Relaxed structures: YSc3In2N6

A uniaxial stress strained YSc3In2N6 along [100]. Positive strain is tensile. Indices refer to the conventional cell of the ordered crystal (Cm). The atoms and the rest of the lattice relaxed, so that the only stress is the imposed one.

YSc3In2N6 (Cm), -0.75% uniaxial strain along [100], relaxed in PBE (VASP):
{"group": "Cm", "cell": {"a": 14.289, "b": 3.309, "c": 6.53, "beta": 102.47}, "sites": [["In", "2a", 0.0037, 0, 0.0024], ["In", "2a", 0.3316, 0, 0.6604], ["N", "2a", 0.005, 0.5, 0.7463], ["N", "2a", 0.0052, 0.5, 0.2684], ["N", "2a", 0.1597, 0, 0.5804], ["N", "2a", 0.1673, 0, 0.0843], ["N", "2a", 0.3297, 0.5, 0.906], ["N", "2a", 0.3327, 0.5, 0.4155], ["Sc", "2a", 0.0026, 0, 0.5078], ["Sc", "2a", 0.1635, 0.5, 0.3347], ["Sc", "2a", 0.1642, 0.5, 0.8291], ["Y", "2a", 0.3347, 0, 0.1647]]}

YSc3In2N6 (Cm), -1.5% uniaxial strain along [100], relaxed in PBE (VASP):
{"group": "Cm", "cell": {"a": 14.181, "b": 3.316, "c": 6.544, "beta": 102.42}, "sites": [["In", "2a", 0.0034, 0, 0.0022], ["In", "2a", 0.3317, 0, 0.6603], ["N", "2a", 0.0047, 0.5, 0.7459], ["N", "2a", 0.0053, 0.5, 0.2694], ["N", "2a", 0.1602, 0, 0.5808], ["N", "2a", 0.167, 0, 0.084], ["N", "2a", 0.3301, 0.5, 0.9064], ["N", "2a", 0.3327, 0.5, 0.415], ["Sc", "2a", 0.0023, 0, 0.5074], ["Sc", "2a", 0.1637, 0.5, 0.335], ["Sc", "2a", 0.1642, 0.5, 0.8289], ["Y", "2a", 0.3348, 0, 0.1646]]}

YSc3In2N6 (Cm), -2.25% uniaxial strain along [100], relaxed in PBE (VASP):
{"group": "Cm", "cell": {"a": 14.073, "b": 3.323, "c": 6.56, "beta": 102.37}, "sites": [["In", "2a", 0.1682, 0.5, 0.3398], ["In", "2a", 0.4969, 0.5, 0.998], ["N", "2a", 0.1674, 0, 0.5856], ["N", "2a", 0.1695, 0, 0.0931], ["N", "2a", 0.3333, 0.5, 0.9163], ["N", "2a", 0.3394, 0.5, 0.4188], ["N", "2a", 0.4946, 0, 0.7295], ["N", "2a", 0.4956, 0, 0.2545], ["Sc", "2a", 0.3358, 0, 0.1713], ["Sc", "2a", 0.3361, 0, 0.6647], ["Sc", "2a", 0.498, 0.5, 0.4929], ["Y", "2a", 0.1652, 0.5, 0.8355]]}

YSc3In2N6 (Cm), -2.25% uniaxial strain along [100], other dimensions held, relaxed in PBE (VASP):
{"group": "Cm", "cell": {"a": 14.073, "b": 3.303, "c": 6.509, "beta": 102.23}, "sites": [["In", "2a", 0.0033, 0, 0.0025], ["In", "2a", 0.3317, 0, 0.6601], ["N", "2a", 0.0044, 0.5, 0.7461], ["N", "2a", 0.0053, 0.5, 0.2697], ["N", "2a", 0.1604, 0, 0.5808], ["N", "2a", 0.167, 0, 0.0838], ["N", "2a", 0.3302, 0.5, 0.9063], ["N", "2a", 0.3327, 0.5, 0.4147], ["Sc", "2a", 0.002, 0, 0.5075], ["Sc", "2a", 0.164, 0.5, 0.3352], ["Sc", "2a", 0.1643, 0.5, 0.8291], ["Y", "2a", 0.3349, 0, 0.1642]]}
